Crystal record: ZrNiGeSi (Pm)

The starting structure is that of NiSi (Pnma), with half of the Ni replaced by Zr and half of the Si replaced by Ge in one ordered arrangement.

How was it computed?
VASP relaxed the cell in PBEsol, with PBE PAW potentials (Si, Ni, Ge_d, Zr_sv), a 500 eV cutoff, Gaussian smearing of 0.1 eV.

Computing times, on virtual CPUs of a shared server
Method | k-points | One run
PBEsol (VASP) | 6×12×5 | 4 min on 2 CPUs
r2SCAN (VASP) | 6×12×5 | 4.5 min on 8 CPUs
One run is the wall time to compute the 8-atom cell from scratch, at fixed geometry with those k-points, plus any analysis of its bands, orbitals and charges, which differs between methods.

The density of states is a broadened average over interpolated bands, and can be 20% or more from the value at the Fermi level itself. The properties listed below are for a state with no moment on Ni. The k-mesh alone can make changes of about 3% in the density of states, so its trend here is hardly resolved.

Where are the atoms?
data_ZrNiGeSi
_symmetry_space_group_name_H-M 'Pm'
_symmetry_Int_Tables_number 6
_cell_length_a 6.085
_cell_length_b 2.975
_cell_length_c 6.804
_cell_angle_alpha 90
_cell_angle_beta 90.32
_cell_angle_gamma 90
loop_
_atom_site_label
_atom_site_fract_x
_atom_site_fract_y
_atom_site_fract_z
Si1 0.1838 0 0.406
Si2 0.3231 0.5 0.0021
Ni1 0.4774 0.5 0.318
Ni2 0.0102 0.5 0.1859
Ge1 0.8194 0.5 0.4953
Ge2 0.6842 0 0.0923
Zr1 0.4956 0 0.691
Zr2 0.0064 0 0.8094

What does the calculation predict?
Property | PBEsol
Formation energy (eV/atom) | −0.460
Density of states within 0.4 eV of E_F (states/eV per atom) | 0.53

The machine-learned potential SevenNet-0 has no result, as it relaxes the crystal to another structure.